Relaxed structures: GaAlAsSb

In GaAlAsSb, every As atom was replaced by N or P. Each began in the structure of GaAlAsSb, and the atoms and the lattice relaxed within its symmetry.

GaAlAsSb (Pm), relaxed in PBE (VASP):
{"group": "Pm", "cell": {"a": 6.945, "b": 4.22, "c": 7.309, "beta": 90.01}, "sites": [["Al", "1a", 0.9867, 0, 0.3483], ["Al", "1b", 0.0143, 0.5, 0.8174], ["As", "1a", 0.1249, 0, 0.6623], ["As", "1a", 0.6257, 0, 0.3383], ["Ga", "1a", 0.4871, 0, 0.6534], ["Ga", "1b", 0.5106, 0.5, 0.1807], ["Sb", "1b", 0.1247, 0.5, 0.1694], ["Sb", "1b", 0.6264, 0.5, 0.8301]]}

GaAlPSb (Pm), relaxed in PBE (VASP):
{"group": "Pm", "cell": {"a": 6.797, "b": 4.126, "c": 7.164, "beta": 90.02}, "sites": [["Al", "1a", 0.9792, 0, 0.3551], ["Al", "1b", 0.0218, 0.5, 0.8083], ["Ga", "1a", 0.4806, 0, 0.647], ["Ga", "1b", 0.5167, 0.5, 0.1893], ["P", "1a", 0.1252, 0, 0.6588], ["P", "1a", 0.6251, 0, 0.3421], ["Sb", "1b", 0.1245, 0.5, 0.1694], ["Sb", "1b", 0.6272, 0.5, 0.8299]]}

GaAlPSb (Pm), held on the lattice of GaAlAsSb, relaxed in PBE (VASP):
{"group": "Pm", "cell": {"a": 6.942, "b": 4.224, "c": 7.305, "beta": 90.0}, "sites": [["Al", "1a", 0.9801, 0, 0.3556], ["Al", "1b", 0.021, 0.5, 0.8088], ["Ga", "1a", 0.4815, 0, 0.6465], ["Ga", "1b", 0.5162, 0.5, 0.1889], ["P", "1a", 0.1252, 0, 0.6589], ["P", "1a", 0.6261, 0, 0.3421], ["Sb", "1b", 0.1237, 0.5, 0.1708], ["Sb", "1b", 0.6265, 0.5, 0.8284]]}
